Relaxed structures: In3Al5P8

One point defect at a time was put into In3Al5P8: P vacancy (site 3 of 8); P vacancy (site 6 of 8); Al interstitial. The perfect cell has 48 atoms. Its lattice was held, and the atoms relaxed.

In3Al5P8 (R3m), relaxed in r2SCAN:
{"group": "R3m", "cell": {"a": 3.983, "c": 78.247}, "sites": [["Al", "3a", 0, 0, 0.1232], ["Al", "3a", 0, 0, 0.3768], ["Al", "3a", 0, 0, 0.6255], ["Al", "3a", 0, 0, 0.75], ["Al", "3a", 0, 0, 0.8743], ["In", "3a", 0, 0, 0.0014], ["In", "3a", 0, 0, 0.2502], ["In", "3a", 0, 0, 0.499], ["P", "3a", 0, 0, 0.0341], ["P", "3a", 0, 0, 0.1533], ["P", "3a", 0, 0, 0.2829], ["P", "3a", 0, 0, 0.4071], ["P", "3a", 0, 0, 0.5317], ["P", "3a", 0, 0, 0.6556], ["P", "3a", 0, 0, 0.7804], ["P", "3a", 0, 0, 0.9044]]}

In3Al5P8 (R3m), relaxed in PBEsol:
{"group": "R3m", "cell": {"a": 3.973, "c": 77.953}, "sites": [["Al", "3a", 0, 0, 0.1257], ["Al", "3a", 0, 0, 0.25], ["Al", "3a", 0, 0, 0.3745], ["Al", "3a", 0, 0, 0.6233], ["Al", "3a", 0, 0, 0.8768], ["In", "3a", 0, 0, 0.5009], ["In", "3a", 0, 0, 0.7498], ["In", "3a", 0, 0, 0.9986], ["P", "3a", 0, 0, 0.0955], ["P", "3a", 0, 0, 0.2196], ["P", "3a", 0, 0, 0.3443], ["P", "3a", 0, 0, 0.4683], ["P", "3a", 0, 0, 0.5929], ["P", "3a", 0, 0, 0.7171], ["P", "3a", 0, 0, 0.8467], ["P", "3a", 0, 0, 0.966]]}

A neutral P vacancy (site 3 of 8) in In3Al5P8 (R3m), 48-atom cell, spin-polarized, relaxed in r2SCAN:
47
Lattice="5.9745 -3.4494 0 0 6.8988 0 -1.9915 1.1498 26.0823" pbc="T T T"
P 1.972 -1.139 0.923
P -0.02 2.327 0.922
P 3.949 2.303 0.922
Al 1.945 -1.123 3.298
Al -0.028 2.328 3.297
Al 3.944 2.31 3.297
P 3.961 -2.287 3.983
P 1.931 1.159 4.059
P -0.038 4.647 4.059
In 4.258 -2.458 6.551
In 1.634 1.037 6.669
In -0.081 4.965 6.669
P 3.924 -0.016 7.382
P 1.976 3.508 7.382
Al 4.021 -0.033 9.711
Al 2.039 3.433 9.711
Al 0.086 -0.05 9.795
P 2.051 -1.184 10.512
P 0.049 2.259 10.45
P 4.043 2.278 10.45
In 0.028 2.27 13.037
In 4.023 2.29 13.037
In 2.015 -1.163 13.081
P 4.015 -2.318 14.038
P 2.026 1.145 14.032
P 0.021 4.571 14.032
Al 4.002 -2.311 16.41
Al 2.011 1.145 16.406
Al 0.014 4.585 16.406
P 0.019 -0.011 17.154
P 3.997 -0.01 17.159
P 2.007 3.442 17.159
Al 0.007 -0.004 19.549
Al 3.988 -0.003 19.551
Al 1.997 3.446 19.551
P 1.997 -1.153 20.306
P 0.003 2.296 20.306
P 3.988 2.298 20.306
Al 1.988 -1.148 22.699
Al -0.008 2.301 22.701
Al 3.978 2.306 22.701
P 1.985 1.153 23.439
P -0.006 4.604 23.439
P 3.975 -2.295 23.456
In 3.957 -2.285 26.041
In 1.968 1.16 26.013
In -0.02 4.614 26.013

A neutral P vacancy (site 3 of 8) in In3Al5P8 (R3m), 48-atom cell, spin-polarized, relaxed in PBEsol:
47
Lattice="5.9602 -3.4411 0 0 6.8823 0 -1.9867 1.147 25.9845" pbc="T T T"
P 1.996 -1.153 0.935
P 0 2.309 0.932
P 3.96 2.287 0.932
Al 1.983 -1.145 3.311
Al -0.001 2.302 3.308
Al 3.966 2.292 3.308
P 3.993 -2.305 4.033
P 1.959 1.137 4.052
P -0.005 4.618 4.052
In 4.291 -2.477 6.614
In 1.657 0.987 6.642
In -0.026 4.954 6.642
P 3.954 -0.012 7.333
P 1.987 3.464 7.333
Al 0.017 -0.01 9.694
Al 3.98 -0.008 9.661
Al 1.997 3.44 9.661
P 1.991 -1.149 10.422
P 0.01 2.278 10.405
P 3.992 2.293 10.405
In 1.975 -1.14 12.989
In 0.003 2.275 12.976
In 3.991 2.301 12.976
P 3.969 -2.292 13.961
P 1.999 1.154 13.959
P 0 4.574 13.959
Al 3.973 -2.294 16.334
Al 1.991 1.149 16.333
Al 0 4.584 16.333
P 0.003 -0.001 17.078
P 3.974 -0.001 17.086
P 1.988 3.441 17.086
Al 0.001 -0.001 19.473
Al 3.974 0 19.477
Al 1.986 3.441 19.477
P 1.987 -1.147 20.232
P -0.001 2.293 20.232
P 3.974 2.296 20.232
Al 1.989 -1.149 22.625
Al -0.004 2.292 22.626
Al 3.974 2.298 22.626
P 3.973 -2.294 23.386
P 1.987 1.147 23.364
P 0 4.588 23.364
In 1.985 1.147 25.926
In -0.001 4.59 25.926
In 3.972 -2.293 25.962

A neutral P vacancy (site 6 of 8) in In3Al5P8 (R3m), 48-atom cell, spin-polarized, relaxed in r2SCAN:
47
Lattice="5.9745 -3.4494 0 0 6.8988 0 -1.9915 1.1498 26.0823" pbc="T T T"
P 2.026 -1.17 0.818
P 0.029 2.282 0.832
P 4.013 2.283 0.832
Al 2.005 -1.158 3.189
Al 0.014 2.292 3.198
Al 3.996 2.291 3.198
P 3.993 -2.306 3.946
P 2.002 1.141 3.95
P 0.013 4.594 3.95
In 3.969 -2.291 6.514
In 1.976 1.155 6.521
In -0.012 4.611 6.521
P -0.022 0.013 7.524
P 3.97 0.008 7.513
P 1.978 3.457 7.513
Al -0.042 0.024 9.893
Al 3.957 0.021 9.879
Al 1.96 3.461 9.879
P 1.955 -1.128 10.61
P -0.029 2.33 10.652
P 3.942 2.309 10.652
In 1.89 -1.091 13.164
In 3.897 2.269 13.235
In -0.016 2.389 13.235
P 3.932 -2.27 14.08
P 1.891 1.151 14.278
P -0.051 4.686 14.278
Al 3.659 -2.112 16.354
Al 1.855 1.097 16.679
Al -0.023 4.744 16.679
P 3.965 0.034 17.214
P 1.952 3.448 17.214
Al 0.167 -0.096 19.121
Al 4.062 -0.052 19.569
Al 2.076 3.407 19.569
P 2.05 -1.184 20.232
P 0.082 2.184 20.177
P 4.124 2.286 20.177
Al 2.026 -1.17 22.609
Al 0.059 2.229 22.57
Al 4.074 2.283 22.57
P 4.03 -2.327 23.347
P 2.066 1.13 23.341
P 0.054 4.544 23.341
In -1.96 1.131 25.915
In 2.03 1.137 25.911
In 0.03 4.573 25.911

A neutral P vacancy (site 6 of 8) in In3Al5P8 (R3m), 48-atom cell, spin-polarized, relaxed in PBEsol:
47
Lattice="5.9602 -3.4411 0 0 6.8823 0 -1.9867 1.147 25.9845" pbc="T T T"
P 2.025 -1.169 0.807
P 0.033 2.275 0.823
P 4.006 2.275 0.823
Al 2.002 -1.156 3.177
Al 0.015 2.287 3.188
Al 3.987 2.284 3.188
P 3.985 -2.301 3.932
P 1.998 1.137 3.938
P 0.014 4.583 3.938
In 3.96 -2.286 6.488
In 1.971 1.15 6.498
In -0.011 4.6 6.498
P -0.022 0.013 7.494
P 3.962 0.007 7.482
P 1.974 3.448 7.482
Al 3.949 0.023 9.847
Al 1.955 3.451 9.847
Al -0.046 0.026 9.864
P 1.949 -1.125 10.567
P -0.029 2.326 10.623
P 3.931 2.303 10.623
In 1.879 -1.085 13.109
In 3.885 2.26 13.196
In -0.015 2.387 13.196
P 3.917 -2.262 14.019
P 1.882 1.144 14.236
P -0.05 4.68 14.236
Al 3.616 -2.088 16.291
Al 1.814 1.055 16.634
Al -0.007 4.784 16.634
P 3.962 0.064 17.14
P 1.926 3.419 17.14
Al 0.172 -0.099 19.042
Al 4.06 -0.054 19.492
Al 2.077 3.393 19.492
P 2.049 -1.183 20.148
P 0.087 2.166 20.091
P 4.128 2.283 20.091
Al 2.024 -1.169 22.523
Al 0.062 2.219 22.483
Al 4.069 2.278 22.483
P 2.068 1.127 23.25
P 0.058 4.528 23.25
P 4.022 -2.322 23.26
In -1.952 1.127 25.817
In 2.029 1.133 25.809
In 0.034 4.559 25.809

A neutral Al interstitial in In3Al5P8 (R3m), 48-atom cell, spin-polarized, relaxed in r2SCAN:
49
Lattice="5.9745 -3.4494 0 0 6.8988 0 -1.9915 1.1498 26.0823" pbc="T T T"
P 2.04 -1.132 0.748
P 0.05 2.319 0.748
P 4.033 2.317 0.748
Al 2.046 -1.134 3.074
Al 0.054 2.315 3.074
Al 4.038 2.315 3.074
P 4.037 -2.289 3.771
P 2.05 1.168 3.771
P 0.051 4.617 3.777
In 4.019 -2.163 6.318
In 1.932 1.12 6.318
In 0.131 4.571 6.324
P 4.018 0.097 7.544
P 2.09 3.439 7.544
P -0.026 6.891 7.544
Al 4.018 2.326 8.285
Al 4.014 -0.025 9.933
Al 0.077 0.056 9.933
Al 1.98 3.503 9.931
P 2.023 -1.122 10.649
P 0.032 2.329 10.649
P 4.016 2.327 10.712
In 2.025 -1.121 13.2
In 0.033 2.327 13.2
In 4.017 2.327 13.312
P 4.016 -2.249 14.168
P 2.005 1.166 14.168
P 0.055 4.615 14.168
Al 4.019 -2.266 16.507
Al 2.021 1.172 16.507
Al 0.043 4.621 16.506
P 0.032 0.023 17.213
P 4.02 0.032 17.213
P 2.033 3.473 17.213
Al 0.039 0.022 19.569
Al 4.024 0.025 19.569
Al 2.034 3.472 19.568
P 2.032 -1.127 20.284
P 0.041 2.323 20.284
P 4.024 2.323 20.29
Al 2.035 -1.128 22.64
Al 0.043 2.322 22.64
Al 4.027 2.321 22.643
P 4.027 -2.277 23.347
P 2.035 1.171 23.347
P 0.044 4.621 23.347
In -1.943 1.169 25.879
In 2.04 1.168 25.879
In 0.051 4.617 25.879

A neutral Al interstitial in In3Al5P8 (R3m), 48-atom cell, spin-polarized, relaxed in PBEsol:
49
Lattice="5.9602 -3.4411 0 0 6.8823 0 -1.9867 1.147 25.9845" pbc="T T T"
P 2.033 -1.128 0.745
P 0.047 2.315 0.745
P 4.021 2.313 0.745
Al 2.04 -1.13 3.068
Al 0.052 2.31 3.068
Al 4.027 2.31 3.068
P 4.027 -2.282 3.763
P 2.043 1.165 3.763
P 0.051 4.606 3.768
In 4.01 -2.179 6.292
In 1.946 1.128 6.292
In 0.114 4.569 6.296
P 4.009 0.077 7.497
P 2.069 3.44 7.498
P -0.008 6.884 7.497
Al 4.009 2.32 8.243
Al 4.004 -0.024 9.898
Al 0.077 0.056 9.898
Al 1.98 3.492 9.895
P 2.018 -1.121 10.608
P 0.034 2.324 10.608
P 4.009 2.32 10.68
In 2.022 -1.119 13.15
In 0.034 2.32 13.15
In 4.011 2.319 13.272
P 4.008 -2.243 14.111
P 2 1.161 14.111
P 0.059 4.601 14.112
Al 4.01 -2.26 16.453
Al 2.016 1.168 16.453
Al 0.044 4.609 16.454
P 0.031 0.022 17.146
P 4.01 0.032 17.146
P 2.029 3.464 17.146
Al 0.038 0.023 19.502
Al 4.014 0.026 19.502
Al 2.029 3.463 19.502
P 2.026 -1.124 20.205
P 0.04 2.318 20.205
P 4.013 2.318 20.211
Al 2.029 -1.125 22.558
Al 0.043 2.316 22.558
Al 4.017 2.316 22.562
P 4.017 -2.271 23.26
P 2.029 1.168 23.26
P 0.043 4.61 23.26
In -1.941 1.168 25.779
In 2.032 1.167 25.779
In 0.048 4.607 25.779
